Relaxed structures: Ba3PbNb2O9

Biaxial strain was applied to Ba3PbNb2O9 in the (0001) plane. Positive strain is tensile. The atoms and the rest of the lattice relaxed, so that the only stress is the imposed one.

Ba3PbNb2O9 (P63/mmc), -1% biaxial strain in the (0001) plane, relaxed in PBEsol (Quantum ESPRESSO):
{"group": "P6_3/mmc", "cell": {"a": 5.906, "c": 16.241}, "sites": [["Ba", "2b", 0, 0, 0.25], ["Ba", "4f", "1/3", "2/3", 0.6276], ["Nb", "4f", "1/3", "2/3", 0.1588], ["O", "6h", 0.0299, 0.515, 0.25], ["O", "12k", 0.1699, 0.3398, 0.1065], ["Pb", "2a", 0, 0, 0]]}

Ba3PbNb2O9 (P63/mmc), -0.5% biaxial strain in the (0001) plane, relaxed in PBEsol (Quantum ESPRESSO):
{"group": "P6_3/mmc", "cell": {"a": 5.935, "c": 16.173}, "sites": [["Ba", "2b", 0, 0, 0.25], ["Ba", "4f", "1/3", "2/3", 0.6277], ["Nb", "4f", "1/3", "2/3", 0.1585], ["O", "6h", 0.0308, 0.5154, 0.25], ["O", "12k", 0.1704, 0.3408, 0.1062], ["Pb", "2a", 0, 0, 0]]}

Ba3PbNb2O9 (P63/mmc), +0.5% biaxial strain in the (0001) plane, relaxed in PBEsol (Quantum ESPRESSO):
{"group": "P6_3/mmc", "cell": {"a": 5.995, "c": 16.042}, "sites": [["Ba", "2b", 0, 0, 0.25], ["Ba", "4f", "1/3", "2/3", 0.6278], ["Nb", "4f", "1/3", "2/3", 0.1577], ["O", "6h", 0.0326, 0.5163, 0.25], ["O", "12k", 0.1714, 0.3427, 0.1056], ["Pb", "2a", 0, 0, 0]]}

Ba3PbNb2O9 (P63/mmc), +1% biaxial strain in the (0001) plane, relaxed in PBEsol (Quantum ESPRESSO):
{"group": "P6_3/mmc", "cell": {"a": 6.025, "c": 15.97}, "sites": [["Ba", "2b", 0, 0, 0.25], ["Ba", "4f", "1/3", "2/3", 0.6276], ["Nb", "4f", "1/3", "2/3", 0.1574], ["O", "6h", 0.0334, 0.5167, 0.25], ["O", "12k", 0.1719, 0.3438, 0.1053], ["Pb", "2a", 0, 0, 0]]}

Ba3PbNb2O9 (P63/mmc), +1% biaxial strain in the (0001) plane, other dimensions held, relaxed in PBEsol (Quantum ESPRESSO):
{"group": "P6_3/mmc", "cell": {"a": 6.025, "c": 16.103}, "sites": [["Ba", "2b", 0, 0, 0.25], ["Ba", "4f", "1/3", "2/3", 0.6287], ["Nb", "4f", "1/3", "2/3", 0.1577], ["O", "6h", 0.0337, 0.5168, 0.25], ["O", "12k", 0.1719, 0.3438, 0.1058], ["Pb", "2a", 0, 0, 0]]}
